Relaxed structures: CaC4O4

One point defect at a time was put into CaC4O4: C vacancy (3-fold site); C vacancy (2-fold site); O vacancy. The perfect cell has 36 atoms. Its lattice was held, and the atoms relaxed.

CaC4O4 (I41/amd), relaxed in r2SCAN+D3(BJ):
{"group": "I4_1/amd", "origin": 2, "cell": {"a": 6.871, "c": 10.205}, "sites": [["C", "8e", 0, 0.25, 0.1749], ["C", "8e", 0, 0.25, 0.3159], ["Ca", "4a", 0, 0.25, 0.875], ["O", "16h", 0, 0.0896, 0.1162]]}

A neutral C vacancy (3-fold site) in CaC4O4 (I41/amd), 36-atom cell, spin-polarized, relaxed in HSE06:
35
Lattice="0 6.9293 0 6.9293 0 0 0 0 -10.229" pbc="T T T"
Ca 3.464 3.496 -10.131
O 1.098 3.547 -10.001
O 5.83 3.547 -10
C 6.929 3.513 -9.402
C 6.928 6.89 -8.89
O 1.112 0.035 -8.32
O 5.811 0.04 -8.328
Ca 3.463 0.009 -7.925
C 0 3.444 -7.95
O 3.463 2.37 -7.691
O 3.465 4.568 -7.705
C 3.464 3.472 -7.102
C 0.001 3.396 -6.746
C 3.465 3.479 -5.642
O 2.357 6.872 -5.368
O 4.579 6.872 -5.366
C 0.002 3.342 -5.295
C 3.467 6.887 -4.784
O 0.002 2.225 -4.733
O 0.002 4.43 -4.664
Ca 0.003 6.808 -4.679
C 3.465 3.483 -4.435
C 3.466 6.927 -3.332
C 3.465 3.503 -2.976
O 2.365 3.512 -2.38
O 4.565 3.512 -2.38
O 0.001 6.025 -2.354
Ca 0 3.553 -2.191
C 3.465 0.021 -2.128
O 6.928 1.25 -1.835
C 0 0.046 -1.496
C 3.463 0.033 -0.674
O 3.461 1.136 -0.088
O 3.463 5.863 -0.077
C 0.003 6.617 -0.103

A neutral C vacancy (3-fold site) in CaC4O4 (I41/amd), 36-atom cell, spin-polarized, relaxed in PBEsol:
35
Lattice="0 6.8882 0 6.8882 0 0 0 0 -10.215" pbc="T T T"
Ca 3.444 3.447 -10.114
O 1.107 3.448 -10.017
O 5.782 3.449 -10.017
C 0 3.446 -9.405
C 0 -0.001 -8.896
O 1.127 0.013 -8.315
O 5.763 0.013 -8.314
C 0 3.44 -7.959
Ca 3.445 0.005 -7.895
O 3.444 2.342 -7.702
O 3.445 4.556 -7.7
C 3.444 3.448 -7.093
C 0 3.436 -6.74
C 3.444 3.447 -5.642
C 0 3.436 -5.294
O 2.321 6.886 -5.347
O 4.566 6.887 -5.348
C 3.444 6.887 -4.759
O 0 2.328 -4.683
O 0 4.546 -4.686
Ca 0 6.882 -4.5
C 3.444 3.446 -4.422
C 3.444 0 -3.312
C 3.444 3.446 -2.971
O 2.336 3.446 -2.364
O 4.552 3.446 -2.364
O 0 1.11 -2.159
Ca 0 3.445 -2.222
O 0 5.79 -2.206
C 3.444 0.002 -2.094
C 0 6.881 -1.531
C 3.445 0.003 -0.648
C 0 6.843 -0.116
O 3.445 1.112 -0.047
O 3.444 5.782 -0.046

A neutral C vacancy (3-fold site) in CaC4O4 (I41/amd), 36-atom cell, spin-polarized, relaxed in r2SCAN:
35
Lattice="0 6.8989 0 6.8989 0 0 0 0 -10.2109" pbc="T T T"
Ca 3.45 3.479 -10.118
O 1.104 3.535 -9.976
O 5.796 3.532 -9.976
C 0.001 3.496 -9.372
C 0 6.855 -8.875
O 1.122 0.046 -8.308
O 5.783 0.042 -8.296
Ca 3.451 0.012 -7.914
C 0.001 3.421 -7.925
O 3.45 2.355 -7.69
O 3.45 4.562 -7.7
C 3.45 3.461 -7.093
C 0 3.374 -6.715
C 3.45 3.465 -5.638
O 2.331 6.845 -5.389
O 4.563 6.845 -5.389
C -0.001 3.331 -5.269
C 3.447 6.86 -4.799
O 6.898 2.216 -4.689
Ca 6.897 6.783 -4.672
O -0.001 4.428 -4.641
C 3.45 3.468 -4.425
C 3.448 0 -3.351
C 3.45 3.487 -2.972
O 2.345 3.496 -2.369
O 4.554 3.495 -2.369
O 6.897 5.992 -2.358
Ca 0 3.539 -2.18
C 3.449 0.022 -2.14
O 0.003 1.25 -1.803
C 6.898 0.034 -1.478
C 3.451 0.032 -0.69
O 3.453 1.139 -0.098
O 3.452 5.826 -0.09
C 6.892 6.554 -0.095

A neutral C vacancy (3-fold site) in CaC4O4 (I41/amd), 36-atom cell, spin-polarized, relaxed in r2SCAN+D3(BJ):
35
Lattice="0 6.8709 0 6.8709 0 0 0 0 -10.2055" pbc="T T T"
Ca 3.435 3.467 -10.113
O 1.102 3.531 -9.962
O 5.768 3.533 -9.962
C 0 3.488 -9.359
C 0 6.819 -8.866
O 1.118 0.038 -8.292
O 5.753 0.039 -8.292
Ca 3.435 0.009 -7.915
C 0 3.404 -7.913
O 3.435 2.339 -7.685
O 3.435 4.544 -7.697
C 3.435 3.444 -7.089
C 0 3.351 -6.704
C 3.436 3.449 -5.635
O 2.321 6.81 -5.4
O 4.55 6.809 -5.4
C 0 3.302 -5.26
C 3.435 6.827 -4.808
O 0 2.185 -4.685
Ca 0 6.739 -4.703
O 0 4.396 -4.627
C 3.436 3.453 -4.423
C 3.435 0 -3.361
C 3.436 3.476 -2.971
O 2.332 3.487 -2.368
O 4.539 3.486 -2.368
O 0 5.999 -2.367
C 3.436 0.024 -2.151
Ca 0 3.545 -2.168
O 0.001 1.273 -1.754
C 0 0.05 -1.466
C 3.436 0.034 -0.702
O 3.436 1.14 -0.108
O 3.435 5.8 -0.101
C 0 6.511 -0.09

A neutral C vacancy (2-fold site) in CaC4O4 (I41/amd), 36-atom cell, spin-polarized, relaxed in HSE06:
35
Lattice="0 6.9293 0 6.9293 0 0 0 0 -10.229" pbc="T T T"
O 1.102 3.465 -10.104
O 5.828 3.465 -10.104
C 0 0 -10.044
C 0 3.465 -9.514
C 0 0 -8.616
C 0 3.465 -8.062
O 1.096 0 -7.979
O 5.834 0 -7.979
Ca 3.465 0 -7.927
O 3.465 2.365 -7.778
O 3.465 4.564 -7.778
C 3.465 3.465 -7.182
C 0 3.465 -6.858
C 3.465 3.465 -5.724
Ca 0 0 -5.62
O 2.363 0 -5.444
O 4.566 0 -5.444
C 0 3.465 -5.405
C 3.465 0 -4.845
O 0 2.352 -4.826
O 0 4.578 -4.826
C 3.465 3.465 -4.518
C 3.465 0 -3.393
C 3.465 3.465 -3.06
O 2.366 3.465 -2.463
O 4.563 3.465 -2.463
Ca 0 3.465 -2.264
C 3.465 0 -2.189
O 0 1.118 -1.839
O 0 5.812 -1.839
C 0 0 -1.273
C 3.465 0 -0.735
O 3.465 1.098 -0.134
O 3.465 5.831 -0.134
Ca 3.465 3.465 -0.036

A neutral C vacancy (2-fold site) in CaC4O4 (I41/amd), 36-atom cell, spin-polarized, relaxed in PBEsol:
35
Lattice="0 6.8882 0 6.8882 0 0 0 0 -10.215" pbc="T T T"
O 1.109 3.444 -10.099
O 5.779 3.444 -10.099
C 0 0 -10.029
C 0 3.444 -9.498
C 0 0 -8.614
C 0 3.444 -8.052
O 1.104 0 -7.962
O 5.784 0 -7.962
Ca 3.444 0 -7.923
O 3.444 2.337 -7.781
O 3.444 4.552 -7.781
C 3.444 3.444 -7.174
C 0 3.444 -6.833
C 3.444 3.444 -5.723
Ca 0 0 -5.646
O 2.335 0 -5.46
O 4.553 0 -5.46
C 0 3.444 -5.387
C 3.444 0 -4.851
O 0 2.321 -4.798
O 0 4.567 -4.798
C 3.444 3.444 -4.503
C 3.444 0 -3.405
C 3.444 3.444 -3.052
O 2.337 3.444 -2.445
O 4.551 3.444 -2.445
Ca 0 3.444 -2.251
C 3.444 0 -2.186
O 0 1.126 -1.832
O 0 5.762 -1.832
C 0 0 -1.249
C 3.444 0 -0.739
O 3.444 1.106 -0.128
O 3.444 5.782 -0.128
Ca 3.444 3.444 -0.031

A neutral C vacancy (2-fold site) in CaC4O4 (I41/amd), 36-atom cell, spin-polarized, relaxed in r2SCAN:
35
Lattice="0 6.8989 0 6.8989 0 0 0 0 -10.2109" pbc="T T T"
O 1.106 3.449 -10.079
O 5.793 3.449 -10.079
C 0 0 -10.037
C 0 3.449 -9.483
C 0 0 -8.613
O 1.1 0 -7.969
O 5.799 0 -7.969
C 0 3.449 -8.035
Ca 3.449 0 -7.918
O 3.449 2.345 -7.77
O 3.449 4.553 -7.77
C 3.449 3.449 -7.167
C 0 3.449 -6.825
C 3.449 3.449 -5.715
Ca 0 0 -5.623
O 2.344 0 -5.452
O 4.555 0 -5.452
C 0 3.449 -5.377
C 3.449 0 -4.847
O 0 2.331 -4.791
O 0 4.567 -4.791
C 3.449 3.449 -4.504
C 3.449 0 -3.4
C 3.449 3.449 -3.051
O 2.346 3.449 -2.448
O 4.553 3.449 -2.448
Ca 0 3.449 -2.262
C 3.449 0 -2.19
O 0 1.122 -1.85
O 0 5.777 -1.85
C 0 0 -1.276
C 3.449 0 -0.742
O 3.449 1.103 -0.135
O 3.449 5.796 -0.135
Ca 3.449 3.449 -0.029

A neutral C vacancy (2-fold site) in CaC4O4 (I41/amd), 36-atom cell, spin-polarized, relaxed in r2SCAN+D3(BJ):
35
Lattice="0 6.8709 0 6.8709 0 0 0 0 -10.2055" pbc="T T T"
O 1.105 3.435 -10.068
O 5.765 3.435 -10.068
C 0 0 -10.037
C 0 3.435 -9.472
C 0 0 -8.614
O 1.099 0 -7.971
O 5.771 0 -7.971
C 0 3.435 -8.025
Ca 3.435 0 -7.92
O 3.435 2.332 -7.765
O 3.435 4.539 -7.765
C 3.435 3.435 -7.162
C 0 3.435 -6.815
C 3.435 3.435 -5.711
Ca 0 0 -5.621
O 2.331 0 -5.451
O 4.54 0 -5.451
C 0 3.435 -5.368
C 3.435 0 -4.845
O 0 2.318 -4.782
O 0 4.553 -4.782
C 3.435 3.435 -4.5
C 3.435 0 -3.4
C 3.435 3.435 -3.048
O 2.333 3.435 -2.446
O 4.538 3.435 -2.446
Ca 0 3.435 -2.262
C 3.435 0 -2.19
O 0 1.121 -1.855
O 0 5.75 -1.855
C 0 0 -1.28
C 3.435 0 -0.744
O 3.435 1.102 -0.136
O 3.435 5.769 -0.136
Ca 3.435 3.435 -0.029

A neutral O vacancy in CaC4O4 (I41/amd), 36-atom cell, relaxed in HSE06:
35
Lattice="0 6.9293 0 6.9293 0 0 0 0 -10.229" pbc="T T T"
O 3.465 1.225 -9.969
O 3.465 5.952 -9.93
C 0 3.551 -9.803
C 0 0.056 -9.578
C 0 3.534 -8.351
C 0 0.046 -8.127
O 3.465 3.668 -8.13
O 1.101 0.041 -7.532
O 5.829 0.041 -7.532
Ca 3.465 0.217 -7.544
C 3.465 2.831 -7.21
C 0 3.518 -7.147
C 3.465 3.259 -5.852
C 0 3.491 -5.696
Ca 0 0.023 -5.053
O 0 2.381 -5.122
O 0 4.58 -5.077
O 2.366 6.919 -5.029
O 4.563 6.919 -5.029
C 3.465 3.324 -4.635
C 3.465 0.004 -4.434
C 3.465 3.464 -3.215
C 3.465 0.044 -2.977
O 0 1.165 -2.593
Ca 0 3.528 -2.626
O 2.366 3.522 -2.604
O 4.563 3.522 -2.604
O 0 5.897 -2.607
C 0 0.063 -2.005
C 3.465 0.082 -1.772
C 0 0.056 -0.553
C 3.465 0.112 -0.318
O 1.097 3.556 -0.173
Ca 3.465 3.582 -0.24
O 5.832 3.556 -0.173

A neutral O vacancy in CaC4O4 (I41/amd), 36-atom cell, relaxed in PBEsol:
35
Lattice="0 6.8882 0 6.8882 0 0 0 0 -10.215" pbc="T T T"
O 3.444 1.235 -9.909
O 3.444 5.903 -9.885
C 0 3.544 -9.801
C 0 0.07 -9.55
C 0 3.526 -8.355
O 3.444 3.62 -8.194
C 0 0.069 -8.107
O 1.109 0.067 -7.5
O 5.779 0.067 -7.5
Ca 3.444 0.228 -7.516
C 3.444 2.862 -7.206
C 0 3.505 -7.136
C 3.444 3.24 -5.867
C 0 3.481 -5.692
O 0 2.365 -5.103
O 0 4.58 -5.066
Ca 0 0.036 -5.027
O 2.338 6.884 -5.019
O 4.55 6.884 -5.019
C 3.444 3.186 -4.626
C 3.444 0.017 -4.411
C 3.444 3.375 -3.23
C 3.444 0.06 -2.96
O 0 1.162 -2.607
Ca 0 3.499 -2.63
O 2.336 3.458 -2.602
O 4.552 3.458 -2.602
O 0 5.837 -2.605
C 0 0.056 -1.999
C 3.444 0.096 -1.74
C 0 0.061 -0.554
C 3.444 0.117 -0.291
Ca 3.444 3.561 -0.305
O 1.105 3.55 -0.194
O 5.783 3.55 -0.194

A neutral O vacancy in CaC4O4 (I41/amd), 36-atom cell, relaxed in r2SCAN:
35
Lattice="0 6.8989 0 6.8989 0 0 0 0 -10.2109" pbc="T T T"
O 3.449 1.237 -9.915
O 3.449 5.923 -9.881
C 0 3.541 -9.798
C 0 0.062 -9.548
C 0 3.522 -8.35
O 3.449 3.65 -8.174
C 0 0.055 -8.103
O 1.105 0.051 -7.5
O 5.794 0.051 -7.5
Ca 3.449 0.203 -7.506
C 3.449 2.865 -7.209
C 0 3.503 -7.14
C 3.449 3.272 -5.866
C 0 3.48 -5.694
O 0 2.368 -5.11
O 0 4.575 -5.073
Ca 0 0.028 -5.029
O 2.347 6.886 -5.006
O 4.552 6.886 -5.006
C 3.449 3.238 -4.636
C 3.449 0.005 -4.403
C 3.449 3.41 -3.235
C 3.449 0.049 -2.952
O 0 1.159 -2.594
Ca 0 3.506 -2.632
O 2.345 3.484 -2.613
O 4.554 3.484 -2.613
O 0 5.853 -2.597
C 0 0.057 -1.994
C 3.449 0.091 -1.741
C 0 0.058 -0.547
C 3.449 0.121 -0.291
Ca 3.449 3.573 -0.298
O 1.102 3.548 -0.191
O 5.797 3.548 -0.191

A neutral O vacancy in CaC4O4 (I41/amd), 36-atom cell, relaxed in r2SCAN+D3(BJ):
35
Lattice="0 6.8709 0 6.8709 0 0 0 0 -10.2055" pbc="T T T"
O 3.435 1.244 -9.901
O 3.435 5.903 -9.871
C 0 3.52 -9.795
C 0 0.053 -9.541
C 0 3.498 -8.348
O 3.435 3.656 -8.174
C 0 0.043 -8.097
O 1.104 0.038 -7.495
O 5.767 0.038 -7.495
Ca 3.435 0.196 -7.506
C 3.435 2.867 -7.212
C 0 3.48 -7.139
C 3.435 3.268 -5.869
C 0 3.459 -5.694
O 0 2.348 -5.108
O 0 4.554 -5.074
Ca 0 0.021 -5.023
O 2.334 6.859 -4.996
O 4.537 6.859 -4.996
C 3.435 3.231 -4.639
C 3.435 0.007 -4.393
C 3.435 3.404 -3.239
C 3.435 0.055 -2.943
O 0 1.158 -2.588
Ca 0 3.49 -2.634
O 2.332 3.479 -2.617
O 4.539 3.479 -2.617
O 0 5.825 -2.597
C 0 0.054 -1.991
C 3.435 0.101 -1.733
C 0 0.051 -0.545
C 3.435 0.13 -0.284
Ca 3.435 3.567 -0.304
O 1.101 3.528 -0.193
O 5.77 3.528 -0.193
